Relaxed structures: Y6As5S

One point defect at a time was put into Y6As5S: Y vacancy (site 1 of 2); Y vacancy (site 2 of 2); S interstitial. The perfect cell has 36 atoms. Its lattice was held, and the atoms relaxed.

A neutral Y vacancy (site 1 of 2) in Y6As5S (C2/m), 36-atom cell, relaxed in r2SCAN:
35
Lattice="1.1819 -6.1306 6.6723 1.1819 6.1306 6.6723 -9.4314 0 6.6728" pbc="T T T"
Y -2.316 0 1.716
Y 0.004 -4.016 5.016
Y -3.487 -2.024 5.012
Y -7.087 0 5.027
Y -3.487 2.024 5.012
Y 0.004 4.016 5.016
As -2.368 0 6.672
Y -4.719 -4.066 8.337
Y -1.158 -2.021 8.302
Y -4.701 0 8.323
Y -1.158 2.021 8.302
Y -4.719 4.066 8.337
Y -8.283 -2.024 8.38
Y -8.283 2.024 8.38
S -6.959 0 9.943
As -0.023 -4.058 9.995
As -3.538 -2.054 10.019
S 0.005 0 10.012
As -3.538 2.054 10.019
As -0.023 4.058 9.995
Y -5.945 -2.019 11.679
Y -2.357 0 11.676
Y -5.945 2.019 11.679
As -4.718 -4.081 13.336
As -1.18 -2.026 13.344
As 2.351 0 13.336
As -1.18 2.026 13.344
As -4.718 4.081 13.336
As -8.227 -2.063 13.368
As -4.708 0 13.352
As -8.227 2.063 13.368
Y -7.114 0 14.959
As -5.888 -2.036 16.687
S -2.36 0 16.678
As -5.888 2.036 16.687

A neutral Y vacancy (site 1 of 2) in Y6As5S (C2/m), 36-atom cell, relaxed in PBEsol:
35
Lattice="1.1669 -6.0536 6.5886 1.1669 6.0536 6.5886 -9.3103 0 6.5888" pbc="T T T"
Y -2.308 0 1.689
As -1.172 -2.017 3.305
As -1.172 2.017 3.305
Y -0.003 -3.992 4.947
Y -3.459 -1.994 4.944
Y -3.459 1.994 4.944
Y -0.003 3.992 4.947
Y -6.984 0 4.953
As -2.3 0 6.576
Y -4.654 -4.031 8.239
Y -1.137 -1.999 8.219
Y -4.644 0 8.217
Y -1.137 1.999 8.219
Y -4.654 4.031 8.239
Y -8.169 -1.996 8.268
Y -8.169 1.996 8.268
S -6.884 0 9.813
As -3.491 -2.026 9.892
S 0.006 0 9.891
As -3.491 2.026 9.892
Y -5.868 -1.987 11.524
Y -2.316 0 11.529
Y -5.868 1.987 11.524
As -4.659 -4.024 13.169
As -8.139 -2.018 13.179
As -1.163 -2.009 13.181
As -4.651 0 13.181
As 2.321 0 13.17
As -8.139 2.018 13.179
As -1.163 2.009 13.181
As -4.659 4.024 13.169
Y -7.025 0 14.785
As -5.815 -2.012 16.474
S -2.33 0 16.472
As -5.815 2.012 16.474

A neutral Y vacancy (site 2 of 2) in Y6As5S (C2/m), 36-atom cell, relaxed in r2SCAN:
35
Lattice="1.1819 -6.1306 6.6723 1.1819 6.1306 6.6723 -9.4314 0 6.6728" pbc="T T T"
Y -3.536 -2.029 5.006
Y 0.021 0.033 4.97
Y 0.025 4.064 4.966
Y 0.048 -4.07 5.062
As 1.157 -2.005 6.652
As -2.356 -0.007 6.681
As -5.87 2.026 6.667
Y -1.122 -6.103 8.327
Y -4.722 -4.079 8.346
Y -1.131 -2.067 8.337
Y -8.255 -1.974 8.337
Y -4.759 0.022 8.33
Y -1.175 2.052 8.323
As -0.025 -4.084 10.017
As -3.535 -2.036 10
S -0.004 0.004 9.995
As -3.527 2.045 10.012
As -7.047 4.109 10.023
As -0.001 4.081 10.003
S -7.002 -0.098 10.09
Y -5.937 2.047 11.622
Y -5.928 -6.106 11.719
Y -2.353 -4.082 11.679
Y -5.908 -2.08 11.726
Y -2.36 -0.013 11.685
As -4.707 0.011 13.347
As 2.336 -0.019 13.322
As -1.183 2.042 13.336
As -4.712 4.082 13.345
As -1.175 -2.027 13.354
As -8.238 2.045 13.356
Y -3.585 -2.076 15.002
Y -7.067 -0.057 15.005
S -2.352 -0.004 16.673
As -5.902 2.051 16.667

A neutral Y vacancy (site 2 of 2) in Y6As5S (C2/m), 36-atom cell, relaxed in PBEsol:
35
Lattice="1.1669 -6.0536 6.5886 1.1669 6.0536 6.5886 -9.3103 0 6.5888" pbc="T T T"
Y -3.497 -1.999 4.937
Y 0.034 0.023 4.915
Y -3.495 2.013 4.939
Y 0.028 -4.032 4.975
As 1.158 -6.038 6.588
As 1.159 -2.015 6.59
As -2.324 -0.005 6.595
As -5.819 2.002 6.593
Y -1.13 -6.03 8.229
Y -4.656 -4.038 8.241
Y -1.122 -2.026 8.239
Y -8.143 -1.948 8.239
Y -4.701 0.015 8.232
Y -1.153 2.016 8.23
As 0.002 -4.03 9.884
As -3.489 -2.013 9.876
S -0.001 0.006 9.875
As -3.484 2.019 9.883
As -6.977 4.029 9.873
As 0.001 4.035 9.88
S -6.923 -0.081 9.952
Y 1.186 -2.018 11.502
Y -2.317 -0.008 11.533
Y -5.857 2.01 11.48
Y -5.838 -6.04 11.55
Y -5.833 -2.04 11.563
As -1.158 -2.009 13.184
As -4.649 0.008 13.176
As -8.133 2.027 13.187
As -1.166 2.023 13.171
As -4.655 4.028 13.174
Y -3.523 -2.034 14.819
Y -6.987 -0.043 14.82
S -2.324 -0.004 16.463
As -5.825 2.024 16.456

A neutral S interstitial in Y6As5S (C2/m), 36-atom cell, relaxed in r2SCAN:
37
Lattice="1.1819 -6.1306 6.6723 1.1819 6.1306 6.6723 -9.4314 0 6.6728" pbc="T T T"
As -1.209 1.992 3.359
Y -0.036 -0.06 5.031
Y -0.029 4.026 5.025
Y -3.52 2.012 5.06
As 1.145 -2.096 6.687
As -2.37 -0.049 6.683
As 1.137 1.983 6.662
As -2.363 4.032 6.695
As 1.122 6.086 6.702
As -5.951 1.993 6.963
Y -1.191 -2.085 8.356
Y -4.725 -0.035 8.369
Y -8.303 1.999 8.383
Y -1.2 1.982 8.363
Y -4.727 4.017 8.386
Y -1.191 6.052 8.362
S -3.367 5.779 9.923
As -3.423 -1.881 9.953
S -0.022 -0.057 10.035
As -7.122 4.042 10.047
As -0.022 4.027 10.033
S -7.12 -0.064 10.054
As -3.543 1.988 10.06
S -4.74 -4.172 10.837
Y -5.935 -2.079 11.7
Y -2.372 -0.038 11.713
Y -5.922 1.994 11.696
Y 1.127 1.994 11.702
Y -2.36 4.01 11.691
Y -5.996 6.055 11.745
As -4.747 -0.053 13.366
As -1.193 1.986 13.389
As -4.757 4.055 13.355
Y -7.117 -0.058 15.018
Y -3.586 2.026 14.956
Y -7.133 4.032 15.02
As -6.193 2 16.609

A neutral S interstitial in Y6As5S (C2/m), 36-atom cell, relaxed in PBEsol:
37
Lattice="1.1669 -6.0536 6.5886 1.1669 6.0536 6.5886 -9.3103 0 6.5888" pbc="T T T"
As -1.189 1.964 3.314
Y -0.031 -0.058 4.965
Y -3.464 1.968 4.997
Y -0.03 3.98 4.956
As 1.118 -2.074 6.607
As -2.339 -0.06 6.608
As 1.128 1.961 6.581
As -2.331 3.975 6.618
As 1.11 6.004 6.613
As -5.865 1.969 6.841
Y -1.169 -2.06 8.261
Y -4.676 -0.042 8.263
Y -1.176 1.943 8.266
Y -8.194 1.961 8.271
Y -4.661 3.977 8.279
Y -1.182 5.978 8.259
As -3.396 -1.886 9.839
S -3.362 5.759 9.817
S -0.019 -0.062 9.912
S -7.034 -0.05 9.912
As -3.496 1.961 9.927
As -7.031 3.98 9.905
As -0.021 3.975 9.906
S -4.712 -4.065 10.733
Y -5.849 1.962 11.54
Y 1.113 1.955 11.549
Y -2.335 3.966 11.541
Y -5.896 -1.99 11.557
Y -2.327 -0.04 11.565
Y -5.903 5.952 11.585
As -4.684 -0.046 13.2
As -1.169 1.965 13.215
As -4.688 3.988 13.191
Y -7.035 -0.064 14.835
Y -3.52 1.979 14.77
Y -7.031 3.993 14.834
As -6.076 1.97 16.402
